Tetragonal Ca2La2Ru from first principles

The starting structure is a calculated one from the Alexandria database (agm003406533).

Method
Structure relaxed by r2SCAN in our DFT code. Relaxed separately: PBEsol (our DFT code).

Computing times, on virtual CPUs of a shared AMD EPYC server
Method | k-points | One run
r2SCAN (our DFT code) | 7×7×7 | 44 s on 1 CPU
PBEsol (our DFT code) | 7×7×7 | 33 s on 1 CPU
mBEEF (VASP) | 7×7×7 | not given
r2SCAN+rVV10 (VASP) | 7×7×7 | not given
HSE06 (our DFT code) | 6×6×6 | 45 s on 4 CPUs
PBEsol+DMFT (w2dynamics) | 6×6×6 | not given
One run is the wall time to compute the 5-atom cell from scratch, at fixed geometry with those k-points, plus any analysis of its bands, orbitals and charges, which differs between methods. DMFT's k-points and times are for primitive cells, which can have fewer atoms, and one run covers its bands and all the iterations of its loop.

The plasma energy is the unscreened one, from the bands' slopes on the Fermi surface, which was sampled on a fine grid of its own, and not on the k-mesh. It is not the plasmon's energy, which is shifted by transitions between bands. Among metals that have been measured, Drude fits to optical data mostly come within 10% of such values for simple and noble metals. They are up to about 40% lower for transition metals and their compounds, and lower still for strongly correlated ones. The mean over directions is a root mean square. The product ρλ of resistivity and mean free path follows from the Fermi surface alone, which was sampled on a fine grid of its own, and not on the k-mesh. It assumes one mean free path λ for all electrons, and gives neither ρ nor λ by itself. The smaller it is, the less resistivity a thin film's or wire's surfaces add. As a guide to real films it is rough: among metals that have been measured, fits to resistivity against thickness match it for some, and are larger for most, at times tenfold. The mean over directions is a harmonic one.

Structure
The crystal is tetragonal (P4/mmm). Its primitive cell in POSCAR format:
Ca2La2Ru
1.0
5.458 0 0
0 5.458 0
0 0 5.9978
Ca Ru La
2 1 2
Direct
0 0 0
0.5 0.5 0
0 0 0.5
0 0.5 0.5
0.5 0 0.5

Properties
Property | r2SCAN | PBEsol
Formation energy (eV/atom) | −0.143 | −0.077
Volume per atom (Å³) | 35.74 | 34.03
Drude plasma energy (mean over directions), in eV | 2.69 | 2.76
Resistivity times mean free path, ρλ (mean over directions), in 10⁻¹⁶ Ω m² | 28.3 | 25.6

It has no band gap in r2SCAN. It has none in HSE06 either. MS2 in the program GPAW has no result, as it didn't converge within the allowed steps. Dynamical mean-field theory (PBEsol+DMFT in w2dynamics; U = 4.7 eV and J = 0.62 eV on Ru d; no 4f states) describes the paramagnet at 600 K. Such results depend on U and J. The paramagnet is a Fermi liquid. It has a mass enhancement of 1.0 and no large unscreened d moment.

Stability
At 0 K, local-orbital vdW-DF-C09 in the program SIESTA finds no imaginary vibration at the zone centre, though the machine-learned potential PET-OMat-S finds it unstable, with imaginary vibration at the zone centre (down to 42i cm⁻¹).